Relaxed structures: AlGaO3

In AlGaO3, one Al atom in 6 was replaced by In or Pb. All runs used one cell of 30 atoms, in which the atoms and the lattice relaxed.

AlGaO3 (P-1), relaxed in PBEsol (VASP):
{"group": "P-1", "cell": {"a": 3.0, "b": 5.718, "c": 6.237, "alpha": 76.92, "beta": 76.09, "gamma": 90.0}, "sites": [["Al", "2i", 0.0894, 0.7938, 0.8212], ["Ga", "2i", 0.3434, 0.6863, 0.3134], ["O", "2i", 0.1602, 0.1011, 0.6795], ["O", "2i", 0.1716, 0.5688, 0.6567], ["O", "2i", 0.4904, 0.2545, 0.0192]]}

In substituting for Al in AlGaO3 (P-1), 1 in 6, relaxed in PBEsol (VASP):
30
Lattice="-1.3724 3.038 5.6322 -4.7169 1.5213 -5.634 -6.0898 -4.56 0.001" pbc="T T T"
O -5.08 0.205 -4.156
Ga -9.361 -1.521 -3.843
O -7.504 -1.538 -3.047
O -9.509 -0.02 -2.422
O -3.41 1.513 -2.395
Ga -7.596 -0.046 -1.758
Ga -7.599 -3.026 -1.698
O -5.637 -0.026 -1.413
O -5.626 3.053 -1.435
Al -4.689 -1.528 -1.151
Al -10.802 0.011 -1.151
Al -4.748 1.513 -1.184
O -7.96 1.533 -0.785
O -1.805 -0.01 -0.593
O -7.934 -1.521 -0.507
O -4.21 -1.564 0.568
O -10.316 0.037 0.572
O -4.377 1.524 0.559
Al -1.382 0.048 1.122
In -7.437 1.522 1.147
Al -7.463 -1.567 1.187
O -6.553 -3.047 1.431
O -6.441 -0.193 1.493
Ga -4.559 -0.028 1.748
Ga -4.574 3.069 1.758
O -2.689 0.022 2.346
O -8.776 -1.525 2.42
O -4.798 1.543 3.174
Ga -2.848 1.546 3.781
O -7 0.008 4.223

Pb substituting for Al in AlGaO3 (P-1), 1 in 6, spin-polarized, relaxed in PBEsol (VASP):
30
Lattice="-1.3755 3.0389 5.662 -4.7525 1.5495 -5.6848 -6.1316 -4.593 0.0112" pbc="T T T"
O -5.066 0.32 -4.139
Ga -9.438 -1.515 -3.872
O -7.614 -1.562 -3.005
O -9.579 -0.042 -2.436
O -3.429 1.514 -2.389
Ga -7.665 -3.05 -1.676
Ga -7.678 -0.093 -1.742
O -5.673 3.071 -1.464
O -5.697 -0.037 -1.411
Al -4.717 -1.543 -1.163
Al -10.884 0.009 -1.167
Al -4.8 1.517 -1.214
O -8.069 1.548 -0.927
O -1.787 -0.02 -0.61
O -7.986 -1.54 -0.468
O -4.456 1.542 0.543
O -4.225 -1.59 0.564
O -10.386 0.042 0.566
Al -1.381 0.071 1.107
Pb -7.465 1.537 1.117
Al -7.496 -1.594 1.218
O -6.586 -3.069 1.446
O -6.415 -0.276 1.553
Ga -4.551 -0.034 1.734
Ga -4.578 3.098 1.759
O -2.709 0.064 2.294
O -8.829 -1.54 2.428
O -4.831 1.563 3.176
Ga -2.86 1.552 3.748
O -7.045 -0.011 4.256
